Relaxed structures: Zr2Ir

Films of Zr2Ir with (101) faces were cut to different thicknesses. Each has the bulk's composition, and bare surfaces. The in-plane lattice was held at the bulk's, and all atoms relaxed.

Zr2Ir (I4/mcm), relaxed in optB88-vdW (SIESTA):
{"group": "I4/mcm", "cell": {"a": 6.513, "c": 5.733}, "sites": [["Ir", "4a", 0, 0, 0.25], ["Zr", "8h", 0.1685, 0.3315, 0.5]]}

The (101) surface of Zr2Ir (I4/mcm), 4.3 Å film, relaxed in optB88-vdW (SIESTA):
6
Lattice="5.4246 -0.0061 0 -1.5085 5.2107 0 0 0 15.8144" pbc="T T F"
Zr 0.488 2.304 6.582
Ir -0.903 4.848 6.948
Zr 3.378 0.128 7.174
Zr 3.546 2.813 8.64
Ir 0.894 3.31 8.866
Zr 1.011 0.643 9.232

The (101) surface of Zr2Ir (I4/mcm), 6.4 Å film, relaxed in optB88-vdW (SIESTA):
9
Lattice="5.4246 -0.0061 0 -1.5085 5.2107 0 0 0 17.9429" pbc="T T F"
Zr 0.454 2.3 6.579
Ir -0.861 4.88 6.891
Zr 3.371 0.09 7.155
Zr 3.429 2.869 8.64
Ir 0.721 3.478 8.971
Zr 0.893 0.701 9.303
Zr 2.156 5.08 10.788
Ir 2.506 2.346 11.052
Zr -0.338 2.896 11.364

The (101) surface of Zr2Ir (I4/mcm), 8.5 Å film, relaxed in optB88-vdW (SIESTA):
12
Lattice="5.4246 -0.0061 0 -1.5085 5.2107 0 0 0 20.0713" pbc="T T F"
Zr 0.422 2.25 6.515
Ir -0.901 4.836 6.899
Zr 3.335 0.099 7.177
Zr 3.456 2.85 8.635
Ir 0.805 3.411 8.846
Zr 0.879 0.712 9.299
Zr 2.119 5.183 10.772
Ir 2.194 2.484 11.225
Zr -0.457 3.045 11.436
Zr 1.173 0.586 12.894
Ir 3.9 1.059 13.172
Zr 2.576 3.645 13.557

The (101) surface of Zr2Ir (I4/mcm), 10.6 Å film, relaxed in optB88-vdW (SIESTA):
15
Lattice="5.4246 -0.0061 0 -1.5085 5.2107 0 0 0 22.1998" pbc="T T F"
Zr 0.448 2.255 6.53
Ir -0.863 4.842 6.88
Zr 3.37 0.109 7.182
Zr 3.481 2.874 8.632
Ir 0.825 3.425 8.852
Zr 0.871 0.706 9.303
Zr 2.144 5.186 10.74
Ir 2.27 2.406 11.1
Zr -0.449 3.062 11.46
Zr 1.023 0.591 12.897
Ir 3.649 1.3 13.348
Zr 2.383 3.7 13.568
Zr -0.243 2.827 15.018
Ir 0.053 0.077 15.32
Zr 2.629 0.614 15.67
